Relaxed structures: Mg3CdZn2Te6

The amount of Li in Mg3CdZn2Te6 was varied, by putting it in place of one Zn atom (site 1 of 2) in cells of 36 and 24 atoms. In each cell the atoms and the lattice relaxed.

Mg3CdZn2Te6 (Cm), relaxed in r2SCAN:
{"group": "Cm", "cell": {"a": 19.645, "b": 4.489, "c": 9.019, "beta": 103.48}, "sites": [["Cd", "2a", 0.337, 0.5, 0.4137], ["Mg", "2a", 0.1656, 0, 0.5853], ["Mg", "2a", 0.1671, 0, 0.0823], ["Mg", "2a", 0.4978, 0, 0.7516], ["Te", "2a", 0.0777, 0.5, 0.5318], ["Te", "2a", 0.0815, 0.5, 0.0462], ["Te", "2a", 0.2486, 0, 0.3752], ["Te", "2a", 0.2556, 0, 0.8799], ["Te", "2a", 0.4135, 0.5, 0.7198], ["Te", "2a", 0.4215, 0.5, 0.1987], ["Zn", "2a", 0.3342, 0.5, 0.9213], ["Zn", "2a", 0.4998, 0, 0.2441]]}

Mg3CdZn2Te6 (Cm), relaxed in PBEsol:
{"group": "Cm", "cell": {"a": 19.532, "b": 4.456, "c": 8.959, "beta": 103.5}, "sites": [["Cd", "2a", 0.3373, 0.5, 0.4138], ["Mg", "2a", 0.166, 0, 0.5855], ["Mg", "2a", 0.1672, 0, 0.0822], ["Mg", "2a", 0.4978, 0, 0.7509], ["Te", "2a", 0.0774, 0.5, 0.53], ["Te", "2a", 0.0809, 0.5, 0.0471], ["Te", "2a", 0.2495, 0, 0.3755], ["Te", "2a", 0.2564, 0, 0.8805], ["Te", "2a", 0.4128, 0.5, 0.7196], ["Te", "2a", 0.4213, 0.5, 0.199], ["Zn", "2a", 0.3343, 0.5, 0.9221], ["Zn", "2a", 0.4991, 0, 0.2438]]}

Mg3CdZn2Te6 (Cm), relaxed in r2SCAN+D3(BJ):
{"group": "Cm", "cell": {"a": 19.528, "b": 4.46, "c": 8.966, "beta": 103.5}, "sites": [["Cd", "2a", 0.3372, 0.5, 0.4137], ["Mg", "2a", 0.1656, 0, 0.5856], ["Mg", "2a", 0.1672, 0, 0.0822], ["Mg", "2a", 0.4979, 0, 0.7514], ["Te", "2a", 0.0777, 0.5, 0.5317], ["Te", "2a", 0.0816, 0.5, 0.0461], ["Te", "2a", 0.2485, 0, 0.3754], ["Te", "2a", 0.2556, 0, 0.8799], ["Te", "2a", 0.4136, 0.5, 0.7201], ["Te", "2a", 0.4216, 0.5, 0.1986], ["Zn", "2a", 0.3341, 0.5, 0.9214], ["Zn", "2a", 0.4997, 0, 0.2439]]}

Mg3CdZn2Te6 (Cm), relaxed in HSE06:
{"group": "Cm", "cell": {"a": 19.676, "b": 4.5, "c": 9.027, "beta": 103.43}, "sites": [["Cd", "2a", 0.3364, 0.5, 0.414], ["Mg", "2a", 0.1656, 0, 0.5853], ["Mg", "2a", 0.167, 0, 0.082], ["Mg", "2a", 0.498, 0, 0.7517], ["Te", "2a", 0.0783, 0.5, 0.5329], ["Te", "2a", 0.0818, 0.5, 0.0458], ["Te", "2a", 0.2484, 0, 0.3749], ["Te", "2a", 0.2552, 0, 0.8793], ["Te", "2a", 0.414, 0.5, 0.719], ["Te", "2a", 0.4212, 0.5, 0.1995], ["Zn", "2a", 0.3342, 0.5, 0.9209], ["Zn", "2a", 0.4998, 0, 0.2448]]}

Li substituting for Zn (site 1 of 2) in Mg3CdZn2Te6 (Cm), 16.7% Li, relaxed in r2SCAN:
36
Lattice="-2.0796 4.4829 8.7838 9.85 -2.2412 -0.0068 2.0794 8.9632 -8.7825" pbc="T T T"
Te 10.003 6.725 -7.005
Zn 1.577 6.755 -6.615
Te 6.216 4.498 -5.498
Te 6.207 8.957 -5.502
Cd 7.924 6.736 -5.136
Te 2.506 6.694 -4.108
Mg 4.149 4.476 -3.64
Mg 4.14 8.926 -3.629
Te 8.723 2.235 -2.468
Te 8.732 6.732 -2.436
Mg 10.32 4.479 -2.188
Mg 10.344 8.992 -2.196
Te 5.228 0.087 -1.082
Te 5.287 4.48 -1.055
Te 5.23 8.881 -1.075
Zn 6.708 2.232 -0.714
Zn 6.703 6.731 -0.704
Li 6.682 11.208 -0.705
Te 1.477 2.256 0.412
Te 1.484 6.71 0.417
Te 1.514 11.205 0.419
Mg 3.12 0.03 0.699
Mg 3.12 4.475 0.718
Mg 3.123 8.942 0.704
Te 7.888 2.227 1.717
Te 7.884 6.736 1.726
Zn 9.31 4.48 2.133
Zn -0.505 2.212 2.198
Te 4.13 4.472 3.286
Cd 5.793 6.723 3.63
Cd 5.829 2.227 3.654
Te 0.418 6.748 4.637
Te 0.476 2.244 4.688
Mg 2.053 4.525 5.152
Te 6.671 2.234 6.299
Mg 8.241 4.454 6.575

Li substituting for Zn (site 1 of 2) in Mg3CdZn2Te6 (Cm), 16.7% Li, relaxed in PBEsol:
36
Lattice="-2.0657 4.4473 8.7202 9.7918 -2.2231 -0.005 2.0658 8.8917 -8.7187" pbc="T T T"
Te 9.936 6.672 -6.961
Te 6.198 4.465 -5.458
Te 6.19 8.884 -5.461
Cd 7.886 6.682 -5.096
Te 2.491 6.638 -4.095
Mg 4.135 4.437 -3.61
Mg 4.123 8.854 -3.602
Te 8.66 2.215 -2.451
Te 8.67 6.682 -2.418
Mg 10.263 4.444 -2.177
Mg 10.284 8.93 -2.185
Te 5.216 0.081 -1.068
Te 5.218 8.816 -1.062
Te 5.272 4.444 -1.04
Zn 6.674 2.217 -0.699
Zn 6.667 6.675 -0.69
Li 6.625 11.119 -0.68
Te 1.453 2.238 0.415
Te 1.463 6.656 0.422
Te 1.494 11.117 0.422
Mg 3.104 0.032 0.691
Mg 3.104 4.438 0.711
Mg 3.106 8.87 0.694
Te 7.839 2.208 1.71
Te 7.835 6.684 1.718
Zn 9.241 4.444 2.116
Zn 9.28 8.924 2.143
Zn -0.515 2.195 2.182
Te 4.126 4.434 3.265
Cd 5.801 2.209 3.63
Cd 5.763 6.671 3.605
Te 0.474 2.228 4.64
Te 0.412 6.695 4.59
Mg 2.05 4.492 5.117
Te 6.593 2.215 6.267
Mg 8.192 4.408 6.523

Li substituting for Zn (site 1 of 2) in Mg3CdZn2Te6 (Cm), 16.7% Li, relaxed in r2SCAN+D3(BJ):
36
Lattice="-2.0682 4.4519 8.7287 9.7909 -2.2256 -0.008 2.0681 8.9014 -8.7274" pbc="T T T"
Te 9.94 6.679 -6.978
Zn 1.566 6.708 -6.578
Te 6.176 4.468 -5.462
Te 6.167 8.895 -5.467
Cd 7.882 6.689 -5.108
Te 2.491 6.649 -4.085
Mg 4.123 4.444 -3.614
Mg 4.115 8.867 -3.603
Te 8.673 2.22 -2.451
Te 8.681 6.686 -2.422
Mg 10.263 4.449 -2.176
Mg 10.283 8.933 -2.184
Te 5.204 0.075 -1.075
Te 5.205 8.831 -1.068
Te 5.257 4.449 -1.049
Zn 6.668 2.215 -0.708
Zn 6.663 6.686 -0.701
Li 6.634 11.131 -0.697
Te 1.47 2.24 0.408
Te 1.478 6.665 0.414
Te 1.506 11.127 0.415
Mg 3.104 0.029 0.691
Mg 3.104 4.444 0.71
Mg 3.108 8.882 0.697
Te 7.841 2.211 1.706
Te 7.838 6.69 1.713
Zn 9.253 4.449 2.118
Zn -0.505 2.197 2.181
Te 4.103 4.44 3.266
Cd 5.796 2.211 3.635
Cd 5.761 6.677 3.607
Te 0.414 6.7 4.609
Te 0.469 2.229 4.656
Mg 2.04 4.492 5.122
Te 6.616 2.218 6.273
Mg 8.191 4.419 6.533

Li substituting for Zn (site 1 of 2) in Mg3CdZn2Te6 (Cm), 16.7% Li, relaxed in HSE06:
36
Lattice="-2.082 4.5023 8.7749 9.8553 -2.2441 -0.0117 2.0929 9.0097 -8.7749" pbc="T T T"
Te 10.016 6.769 -7.001
Te 6.225 4.527 -5.5
Te 6.223 9.011 -5.497
Cd 7.916 6.774 -5.145
Te 2.526 6.733 -4.096
Mg 4.153 4.501 -3.647
Mg 4.148 8.974 -3.63
Te 8.745 2.254 -2.473
Te 8.758 6.773 -2.449
Mg 10.334 4.507 -2.195
Mg 10.362 9.043 -2.202
Te 5.239 0.08 -1.081
Te 5.289 4.508 -1.064
Te 5.247 8.942 -1.078
Zn 6.712 2.246 -0.717
Zn 6.711 6.77 -0.715
Li 6.696 11.265 -0.714
Te 1.491 2.27 0.409
Te 1.498 6.745 0.411
Te 1.534 11.261 0.414
Mg 3.12 0.029 0.692
Mg 3.121 4.499 0.711
Mg 3.128 8.985 0.69
Te 7.89 2.248 1.727
Te 7.891 6.775 1.729
Zn 9.317 4.508 2.13
Zn -0.51 2.224 2.193
Zn -0.502 11.288 2.161
Te 4.135 4.5 3.282
Cd 5.783 6.761 3.622
Cd 5.812 2.245 3.656
Te 0.437 6.78 4.646
Te 0.485 2.255 4.692
Mg 2.054 4.543 5.146
Te 6.686 2.253 6.3
Mg 8.253 4.481 6.563

Li substituting for Zn (site 1 of 2) in Mg3CdZn2Te6 (Cm), 25% Li, relaxed in r2SCAN:
24
Lattice="-0.0035 8.9891 -0.0058 -2.0621 -0.0049 8.698 9.9247 -2.251 0.0319" pbc="T T T"
Te 1.483 2.253 0.421
Te 1.533 6.733 0.412
Mg 3.134 0.026 0.703
Mg 3.142 4.467 0.701
Te 7.955 2.25 1.737
Te 8.017 6.723 1.782
Zn 9.385 -0.01 2.173
Zn -0.49 6.744 2.153
Te 4.184 -0.018 3.271
Te 4.194 4.498 3.268
Cd 5.844 2.238 3.619
Cd 5.883 6.737 3.63
Te 0.453 2.266 4.613
Te 0.498 6.719 4.64
Mg 2.075 0.027 5.106
Mg 2.107 4.465 5.116
Te 6.719 2.243 6.297
Te 6.767 6.728 6.294
Mg 8.326 -0.012 6.551
Mg 8.343 4.49 6.552
Te 3.204 0.06 7.646
Te 3.221 4.431 7.658
Zn 4.656 2.24 8.012
Li 4.63 6.746 8.016

Li substituting for Zn (site 1 of 2) in Mg3CdZn2Te6 (Cm), 25% Li, relaxed in PBEsol:
24
Lattice="-0.0039 8.9189 -0.0072 -2.0499 -0.0061 8.6262 9.8678 -2.234 0.0324" pbc="T T T"
Te 1.461 2.234 0.422
Te 1.516 6.68 0.414
Mg 3.119 0.028 0.696
Mg 3.127 4.429 0.691
Te 7.907 2.232 1.723
Te 7.963 6.667 1.748
Zn 9.313 -0.013 2.146
Zn -0.5 6.692 2.126
Te 4.187 -0.026 3.249
Te 4.191 4.466 3.246
Cd 5.816 2.22 3.592
Cd 5.873 6.68 3.603
Te 0.444 2.248 4.557
Te 0.495 6.668 4.583
Mg 2.07 0.03 5.06
Mg 2.099 4.428 5.077
Te 6.671 2.224 6.248
Te 6.688 6.67 6.264
Mg 8.274 -0.025 6.488
Mg 8.296 4.461 6.49
Te 3.203 0.058 7.586
Te 3.227 4.403 7.602
Zn 4.632 2.222 7.953
Li 4.585 6.698 7.966

Li substituting for Zn (site 1 of 2) in Mg3CdZn2Te6 (Cm), 25% Li, relaxed in r2SCAN+D3(BJ):
24
Lattice="-0.0031 8.9258 -0.0043 -2.0479 -0.0035 8.6361 9.8722 -2.2348 0.0351" pbc="T T T"
Te 1.479 2.235 0.417
Te 1.527 6.687 0.407
Mg 3.121 0.024 0.695
Mg 3.127 4.436 0.693
Te 7.917 2.236 1.726
Te 7.971 6.677 1.767
Zn -0.489 6.698 2.135
Zn 9.335 -0.01 2.16
Te 4.167 4.465 3.247
Te 4.157 -0.015 3.251
Cd 5.819 2.223 3.597
Cd 5.85 6.69 3.603
Te 0.452 2.251 4.584
Te 0.497 6.673 4.607
Mg 2.064 0.027 5.078
Mg 2.097 4.435 5.089
Te 6.687 2.229 6.259
Te 6.723 6.681 6.255
Mg 8.282 -0.014 6.507
Mg 8.301 4.462 6.507
Te 3.201 0.051 7.597
Te 3.217 4.413 7.61
Zn 4.633 2.227 7.96
Li 4.613 6.7 7.968

Li substituting for Zn (site 1 of 2) in Mg3CdZn2Te6 (Cm), 25% Li, relaxed in HSE06:
24
Lattice="-0.0137 9.0167 -0.0075 -2.0813 -0.0042 8.7273 9.9051 -2.2692 0.0053" pbc="T T T"
Te 1.481 2.255 0.416
Te 1.524 6.752 0.407
Mg 3.127 0.024 0.689
Mg 3.131 4.482 0.687
Te 7.922 2.245 1.729
Te 7.971 6.733 1.763
Zn 9.358 -0.021 2.155
Zn -0.508 6.77 2.158
Te 4.162 -0.028 3.269
Te 4.162 4.504 3.265
Cd 5.81 2.24 3.615
Cd 5.849 6.75 3.625
Te 0.443 2.267 4.637
Te 0.481 6.74 4.659
Mg 2.06 0.025 5.115
Mg 2.084 4.481 5.124
Te 6.694 2.238 6.292
Te 6.728 6.736 6.292
Mg 8.293 -0.025 6.544
Mg 8.305 4.498 6.544
Te 3.177 0.04 7.659
Te 3.187 4.448 7.668
Zn 4.619 2.242 8.014
Li 4.6 6.762 8.014
